Relaxed structures: Hf4Zr3Mn

Shear strain was applied to Hf4Zr3Mn between [001] and [010]. The strain is the decrease of the right angle between them, in hundredths of a radian. Indices refer to the conventional cell of the ordered crystal (Pmm2). On the hexagonal axes of the simpler crystal in which Mn and Zr aren't told apart, [001] is of the type <10-10> and [010] is of the type <0001>. Only the atoms relaxed in the strained cells.

Hf4Zr3Mn (Pmm2), +1.12% shear strain between [001] and [010], spin-polarized, relaxed in PBE (GPAW):
{"group": "Pm", "cell": {"a": 5.495, "b": 3.184, "c": 9.948, "beta": 90.64}, "sites": [["Hf", "1a", 0.6655, 0, 0.7499], ["Hf", "1a", 0.6682, 0, 0.2507], ["Hf", "1b", 0.1526, 0.5, 0.7331], ["Hf", "1b", 0.1558, 0.5, 0.2663], ["Mn", "1a", 0.001, 0, 0.4995], ["Zr", "1a", 0.0038, 0, 0], ["Zr", "1b", 0.4899, 0.5, 0.0002], ["Zr", "1b", 0.53, 0.5, 0.5004]]}

Hf4Zr3Mn (Pmm2), +2.25% shear strain between [001] and [010], spin-polarized, relaxed in PBE (GPAW):
{"group": "Pm", "cell": {"a": 5.496, "b": 3.184, "c": 9.948, "beta": 91.29}, "sites": [["Hf", "1a", 0.664, 0, 0.7501], ["Hf", "1a", 0.6696, 0, 0.251], ["Hf", "1b", 0.1508, 0.5, 0.7327], ["Hf", "1b", 0.1574, 0.5, 0.2659], ["Mn", "1a", 0.0012, 0, 0.4991], ["Zr", "1a", 0.0036, 0, 0.9999], ["Zr", "1b", 0.4899, 0.5, 0.0004], ["Zr", "1b", 0.5301, 0.5, 0.5009]]}

Hf4Zr3Mn (Pmm2), +3.38% shear strain between [001] and [010], spin-polarized, relaxed in PBE (GPAW):
{"group": "Pm", "cell": {"a": 5.496, "b": 3.184, "c": 9.949, "beta": 91.94}, "sites": [["Hf", "1a", 0.6623, 0, 0.7504], ["Hf", "1a", 0.6709, 0, 0.2513], ["Hf", "1b", 0.149, 0.5, 0.7324], ["Hf", "1b", 0.1589, 0.5, 0.2656], ["Mn", "1a", 0.0018, 0, 0.4985], ["Zr", "1a", 0.0035, 0, 0.9999], ["Zr", "1b", 0.4899, 0.5, 0.0006], ["Zr", "1b", 0.5303, 0.5, 0.5013]]}
